Relaxed structures: CsLi2H6N3

In CsLi2H6N3, one N atom in 12 (5-fold site) was replaced by P or Ge. All runs used one cell of 48 atoms, in which the atoms and the lattice relaxed.

P substituting for N (5-fold site) in CsLi2H6N3 (Cmcm), 1 in 12, relaxed in r2SCAN (VASP):
48
Lattice="-8.9397 -0.193 0 -4.5914 -5.7555 5.4288 4.5914 5.7555 5.4288" pbc="T T T"
Li -3.178 -0.058 0.047
N -6.738 1.111 1.246
N -4.47 -1.163 1.344
H -1.044 0.64 1.392
N -2.025 0.926 1.437
H -7.668 0.743 1.458
Li -5.543 0.146 2.504
Li -3.152 -0.226 2.744
H -8.194 -4.251 4.072
H -9.755 -4.107 4.072
Cs -4.733 -3.53 4.072
H -2.115 -2.458 4.072
H -7.526 -2.433 4.072
N -2.24 -1.446 4.072
P -7.179 -1.063 4.072
H -1.274 -1.114 4.072
H -8.528 -0.642 4.072
N -4.386 0.971 4.072
H -3.559 1.576 4.072
H -5.138 1.667 4.072
Cs 0.226 2.529 4.072
H -2.464 3.492 4.072
H 2.784 3.701 4.072
Li -3.152 -0.226 5.399
Li -5.543 0.146 5.639
H -11.521 -3.743 6.238
H -1.943 1.906 6.429
H -5.285 -1.782 6.73
H -7.668 0.743 6.686
N -2.025 0.926 6.706
Cs -4.461 3.297 6.715
H -3.703 -1.84 6.781
N -4.47 -1.163 6.799
H -1.044 0.64 6.751
H 0.889 3.915 6.792
H -0.693 3.974 6.842
Cs -9.052 -2.459 6.858
N -6.738 1.111 6.897
H -6.535 -3.85 7.143
H -6.929 2.012 7.334
Li -3.178 -0.058 8.096
Li -5.71 -0.147 8.194
N -6.842 -1.265 9.5
N -2.026 -1.058 9.5
H -7.777 -0.851 9.5
H -1.09 -0.645 9.5
N -4.445 0.921 9.5
Li -5.71 -0.147 10.806

P substituting for N (5-fold site) in CsLi2H6N3 (Cmcm), 1 in 12, relaxed in PBEsol (VASP):
48
Lattice="-8.8278 -0.178 0 -4.5266 -5.6491 5.4248 4.5266 5.6491 5.4248" pbc="T T T"
Li -3.12 -0.055 0.06
N -4.423 -1.172 1.349
H -0.976 0.67 1.384
N -1.975 0.92 1.446
H -7.598 0.787 1.476
Li -5.465 0.174 2.496
Li -3.089 -0.263 2.736
H -8.044 -4.155 4.069
H -9.614 -3.983 4.069
Cs -4.756 -3.392 4.069
H -2.13 -2.531 4.069
H -7.523 -2.356 4.069
N -2.21 -1.506 4.069
H -1.221 -1.213 4.069
P -7.144 -0.973 4.069
H -8.509 -0.541 4.069
N -4.311 0.963 4.069
H -3.459 1.549 4.069
H -5.051 1.687 4.069
Cs 0.247 2.549 4.069
H -2.466 3.368 4.069
H 2.796 3.613 4.069
Li -3.089 -0.263 5.401
Li -5.465 0.174 5.641
H -11.367 -3.628 6.162
H -1.928 1.892 6.353
N -11.186 -4.514 6.658
H -5.269 -1.765 6.733
H -7.598 0.787 6.661
N -1.975 0.92 6.691
Cs -4.399 3.257 6.713
Cs -8.925 -2.392 6.849
H -3.676 -1.886 6.772
N -4.423 -1.172 6.789
H -0.976 0.67 6.754
H 0.851 3.763 6.79
H -0.742 3.884 6.829
N -6.66 1.135 6.904
H -6.455 -3.757 7.209
H -6.84 2.021 7.4
Li -3.12 -0.055 8.077
Li -5.647 -0.146 8.187
N -6.764 -1.277 9.493
N -1.96 -1.031 9.493
H -7.701 -0.842 9.493
H -1.019 -0.607 9.493
N -4.375 0.917 9.493
Li -5.647 -0.146 10.8

Ge substituting for N (5-fold site) in CsLi2H6N3 (Cmcm), 1 in 12, spin-polarized, relaxed in r2SCAN (VASP):
48
Lattice="-9.188 -0.3624 0 -4.8203 -5.9197 5.3689 4.8203 5.9197 5.3689" pbc="T T T"
N -2.101 0.851 1.344
N -6.898 0.989 1.306
N -4.601 -1.205 1.363
H -7.759 0.446 1.412
H -1.119 0.609 1.496
Li -5.597 0.104 2.566
Li -3.222 -0.159 2.679
H -8.555 -4.471 4.027
H -10.119 -4.394 4.027
Cs -4.555 -3.682 4.027
H -7.598 -2.886 4.027
H -2.107 -2.319 4.027
Ge -7.276 -1.335 4.027
N -2.287 -1.316 4.027
H -8.806 -0.94 4.027
H -1.337 -0.936 4.027
N -4.465 1.02 4.027
H -3.595 1.561 4.027
H -5.16 1.771 4.027
Cs 0.088 2.508 4.027
H 2.757 3.539 4.027
H -2.433 3.692 4.027
Li -10.657 -6.087 5.338
Li -3.222 -0.159 5.374
Li 1.536 5.67 5.372
Li -5.597 0.104 5.487
H -6.859 -4.096 6.405
H -3.832 -1.865 6.557
H -5.415 -1.824 6.623
H -7.759 0.446 6.641
H -1.119 0.609 6.557
H -7.219 1.949 6.621
Cs -9.443 -2.718 6.714
N -4.601 -1.205 6.69
N -2.101 0.851 6.709
N -6.898 0.989 6.747
Cs -4.622 3.202 6.708
H -12.04 -3.971 6.802
H -0.595 4.096 6.799
H 0.988 4.054 6.865
H -2.039 1.824 7.017
Li -5.836 -0.167 8.084
Li -3.284 -0.25 8.05
N -2.244 -1.378 9.395
N -7.055 -1.226 9.395
H -1.304 -0.974 9.395
H -8.002 -0.843 9.395
N -4.549 0.826 9.395

Ge substituting for N (5-fold site) in CsLi2H6N3 (Cmcm), 1 in 12, spin-polarized, relaxed in PBEsol (VASP):
48
Lattice="-9.1107 -0.372 0 -4.7893 -5.8369 5.346 4.7893 5.8369 5.346" pbc="T T T"
N -2.056 0.838 1.331
N -6.856 0.983 1.295
N -4.567 -1.215 1.377
H -7.708 0.412 1.402
H -1.063 0.625 1.516
Li -5.546 0.12 2.567
Li -3.181 -0.153 2.671
H -8.467 -4.381 4.009
H -10.048 -4.331 4.009
Cs -4.564 -3.621 4.009
H -7.558 -2.861 4.009
H -2.131 -2.355 4.009
Ge -7.236 -1.292 4.009
N -2.267 -1.336 4.009
H -1.291 -0.989 4.009
H -8.783 -0.909 4.009
N -4.403 1.041 4.009
H -3.499 1.545 4.009
H -5.064 1.835 4.009
Cs 0.077 2.522 4.009
H 2.724 3.398 4.009
H -2.433 3.613 4.009
Li -10.57 -6.004 5.326
Li -3.181 -0.153 5.348
Li 1.556 5.562 5.36
Li -5.546 0.12 5.452
H -6.808 -4.018 6.359
H -3.814 -1.889 6.435
H -1.063 0.625 6.503
H -7.187 1.938 6.522
H -5.408 -1.816 6.586
N -4.567 -1.215 6.642
H -7.708 0.412 6.617
Cs -9.388 -2.706 6.651
N -2.056 0.838 6.688
N -6.856 0.983 6.724
Cs -4.599 3.13 6.714
H -11.976 -3.899 6.843
H -0.618 4.021 6.779
H 0.975 3.948 6.93
H -2.019 1.819 7.006
Li -3.234 -0.275 8.005
Li -5.781 -0.168 8.039
N -2.215 -1.421 9.355
N -6.992 -1.219 9.355
H -1.256 -1.039 9.355
H -7.935 -0.804 9.355
N -4.491 0.813 9.355
